Relaxed structures: TiSiO4

In TiSiO4, every Si atom was replaced by C or Ge. Each began in the structure of TiSiO4, and the atoms and the lattice relaxed within its symmetry.

TiCO4 (Cmmm), held on the lattice of TiSiO4, relaxed in PBEsol (Quantum ESPRESSO):
{"group": "Cmmm", "cell": {"a": 6.225, "b": 6.283, "c": 2.78}, "sites": [["C", "2c", 0, 0.5, 0.5], ["O", "4h", 0.2165, 0, 0.5], ["O", "4i", 0, 0.3262, 0], ["Ti", "2a", 0, 0, 0]]}
